Relaxed structures: RhPt3

Films of RhPt3 were cut with (10-10) or (11-20) faces. Each has the bulk's composition, and bare surfaces. Indices refer to the conventional cell of the ordered crystal (R-3m). On the cubic axes of the simpler crystal in which Rh and Pt aren't told apart, (10-10) is of the type {211} and (11-20) is of the type {110}. The in-plane lattice was held at the bulk's, and all atoms relaxed.

The (10-10) surface of RhPt3 (R-3m), 7.9 Å film, relaxed in r2SCAN:
40
Lattice="2.7636 0 0 0 27.0619 0 0 0 20.1404" pbc="T T F"
Pt 1.382 15.968 6.608
Pt 1.382 22.739 6.627
Pt 1.382 2.347 6.695
Rh 1.382 9.152 6.706
Pt 0 4.608 7.25
Pt 0 11.29 7.261
Pt 0 24.964 7.314
Rh 0 18.134 7.355
Pt 1.382 20.317 7.847
Pt 1.382 6.823 7.889
Pt 1.382 13.53 7.872
Rh 1.382 0.022 8.136
Rh 0 8.992 8.918
Pt 0 15.782 8.889
Pt 0 22.559 8.923
Pt 0 2.241 8.971
Rh 1.382 18.073 9.624
Pt 1.382 4.575 9.713
Pt 1.382 11.242 9.701
Pt 1.382 24.882 9.75
Pt 0 6.799 10.439
Pt 0 13.467 10.428
Pt 0 20.222 10.39
Rh 0 27.03 10.517
Rh 1.382 9.05 11.222
Pt 1.382 15.8 11.169
Pt 1.382 22.544 11.218
Pt 1.382 2.259 11.252
Rh 0 18.019 12.005
Pt 0 4.512 12.269
Pt 0 11.218 12.252
Pt 0 24.786 12.294
Pt 1.382 20.139 12.826
Rh 1.382 26.97 12.786
Pt 1.382 6.751 12.879
Pt 1.382 13.433 12.89
Rh 0 8.889 13.435
Pt 0 15.694 13.445
Pt 0 2.073 13.533
Pt 0 22.364 13.513

The (10-10) surface of RhPt3 (R-3m), 7.9 Å film, relaxed in PBEsol:
40
Lattice="2.7483 0 0 0 26.9041 0 0 0 20.1404" pbc="T T F"
Pt 1.374 15.858 6.611
Pt 1.374 22.584 6.635
Pt 1.374 2.319 6.695
Rh 1.374 9.078 6.713
Pt 0 4.56 7.289
Pt 0 11.208 7.287
Pt 0 24.795 7.33
Rh 0 18.005 7.379
Pt 1.374 6.777 7.925
Pt 1.374 13.445 7.89
Pt 1.374 20.183 7.884
Rh 1.374 0.018 8.136
Rh 0 8.942 8.925
Pt 0 15.692 8.886
Pt 0 22.42 8.922
Pt 0 2.219 8.968
Rh 1.374 17.964 9.643
Pt 1.374 4.534 9.727
Pt 1.374 11.179 9.703
Pt 1.374 24.729 9.743
Pt 0 6.757 10.437
Pt 0 13.402 10.413
Pt 0 20.111 10.398
Rh 0 26.876 10.498
Rh 1.374 8.994 11.216
Pt 1.374 15.717 11.173
Pt 1.374 22.421 11.219
Pt 1.374 2.244 11.255
Rh 0 17.918 12.004
Pt 0 11.159 12.215
Pt 0 4.491 12.25
Pt 0 24.657 12.256
Pt 1.374 20.045 12.81
Rh 1.374 26.835 12.762
Pt 1.374 6.728 12.853
Pt 1.374 13.376 12.852
Rh 0 8.858 13.427
Pt 0 15.617 13.445
Pt 0 2.078 13.529
Pt 0 22.256 13.505

The (11-20) surface of RhPt3 (R-3m), 12.4 Å film, relaxed in r2SCAN:
36
Lattice="9.1607 0.0005 0 -0.834 4.7136 0 0 0 23.9933" pbc="T T F"
Pt 4.58 0 6.585
Pt 2.017 1.185 6.59
Pt 6.309 3.529 6.59
Rh -0.417 2.357 6.665
Rh 0 0 7.849
Pt 6.69 1.168 7.753
Pt 4.163 2.357 7.753
Pt 1.636 3.546 7.753
Rh -0.417 2.357 9.226
Pt 4.58 0 9.27
Pt 2.032 1.17 9.267
Pt 6.295 3.544 9.267
Rh 0 0 10.649
Pt 6.725 1.188 10.607
Pt 4.163 2.357 10.603
Pt 1.602 3.526 10.607
Pt 4.58 0 11.997
Pt 2.04 1.179 11.997
Rh -0.417 2.357 11.997
Pt 6.286 3.535 11.997
Rh 0 0 13.344
Pt 6.725 1.188 13.386
Pt 4.163 2.357 13.39
Pt 1.602 3.526 13.386
Pt 4.58 0 14.723
Pt 2.032 1.17 14.726
Pt 6.295 3.544 14.726
Rh -0.417 2.357 14.767
Rh 0 0 16.144
Pt 6.69 1.168 16.241
Pt 4.163 2.357 16.24
Pt 1.636 3.546 16.241
Rh -0.417 2.357 17.329
Pt 4.58 0 17.409
Pt 2.017 1.185 17.403
Pt 6.309 3.529 17.403

The (11-20) surface of RhPt3 (R-3m), 12.4 Å film, relaxed in PBEsol:
36
Lattice="9.1073 0 0 -0.8294 4.6874 0 0 0 23.9933" pbc="T T F"
Pt 4.554 0 6.599
Pt 2.008 1.167 6.609
Pt 6.27 3.52 6.609
Rh -0.415 2.344 6.685
Pt 6.651 1.168 7.788
Pt 4.139 2.344 7.779
Pt 1.627 3.52 7.788
Rh 0 0 7.877
Pt 4.554 0 9.275
Pt 2.022 1.166 9.279
Rh -0.415 2.344 9.257
Pt 6.256 3.521 9.279
Pt 6.678 1.177 10.614
Pt 4.139 2.344 10.609
Pt 1.6 3.51 10.614
Rh 0 0 10.651
Pt 4.554 0 11.997
Pt 2.029 1.173 11.997
Rh -0.415 2.344 11.997
Pt 6.249 3.514 11.997
Rh 0 0 13.343
Pt 6.678 1.177 13.379
Pt 4.139 2.344 13.384
Pt 1.6 3.51 13.379
Pt 4.554 0 14.718
Pt 2.022 1.166 14.714
Rh -0.415 2.344 14.736
Pt 6.256 3.521 14.714
Rh 0 0 16.117
Pt 6.651 1.168 16.206
Pt 4.139 2.344 16.214
Pt 1.627 3.52 16.206
Rh -0.415 2.344 17.308
Pt 4.554 0 17.394
Pt 2.008 1.167 17.384
Pt 6.27 3.52 17.384
